Crystal record: Ta5WN6 (P-6)

This crystal was built from Ta5NbN6 (P-6; itself made from TaN by substitution) by replacing Nb by W.

How was it computed?
The geometry is from r2SCAN (500 eV cutoff) under symmetry constraints. Values from PBEsol follow a separate relaxation.

Computing times, on virtual CPUs of a shared AMD EPYC server
Method | k-points | One run
r2SCAN | 7×7×5 | 37 s on 1 CPU
PBEsol | 7×7×5 | 28 s on 1 CPU
r2SCAN+SOC | 7×7×5 | 90 s on 1 CPU
HSE06 | 7×7×5 | 64 s on 6 CPUs
One run is the wall time to compute the 12-atom cell from scratch, at fixed geometry with those k-points, plus any analysis of its bands, orbitals and charges, which differs between methods.

The resistivity is only the part that phonons cause in a perfect, ordered crystal, by the Boltzmann equation with harmonic phonons and no thermal expansion. In tests, half of 74 compounds measured 1.1 to 2 times r2SCAN's value, or 1.2 to 2.1 times PBEsol's, in part from their defects. A quarter measured more, carbides often several times as much, and a few about a third less than was computed. Spin-orbit coupling is left out, and can matter with Ta or W: in tests with Ta, W, Re, Ir and Pt, leaving it out put the resistivity 4 to 36% low. The mean over directions is the inverse of the mean conductivity, and is near a polycrystal's value.

What does the calculation predict?
Formation energy (eV/atom): r2SCAN gives −1.125, PBEsol gives −1.132
Volume per atom (Å³): r2SCAN gives 11.27, PBEsol gives 11.12
Resistivity from phonons at 300 K (mean over directions), in μΩ cm: r2SCAN gives 46.0, PBEsol gives 43.9
Bulk modulus (GPa): PBEsol gives 332

It has no band gap in r2SCAN, and the states at the Fermi level are mainly Ta d and W d. It has none in HSE06 either.

What is known of its stability?
At 0 K, r2SCAN finds no imaginary vibration in a supercell of 96 atoms.

Where are the atoms?
The crystal is hexagonal (P-6). Its primitive cell in fractional coordinates:
a, b, c = 5.191, 5.191, 5.797 Å; α, β, γ = 90°, 90°, 120°
N 0.3924 0.0012 0.7524
N 0.6089 0.6076 0.7524
N 0.9988 0.3911 0.7524
N 0.3924 0.0012 0.2476
N 0.6089 0.6076 0.2476
N 0.9988 0.3911 0.2476
W 0.6667 0.3333 0
Ta 0 0 0.752
Ta 0.3333 0.6667 0
Ta 0 0 0.248
Ta 0.3333 0.6667 0.5
Ta 0.6667 0.3333 0.5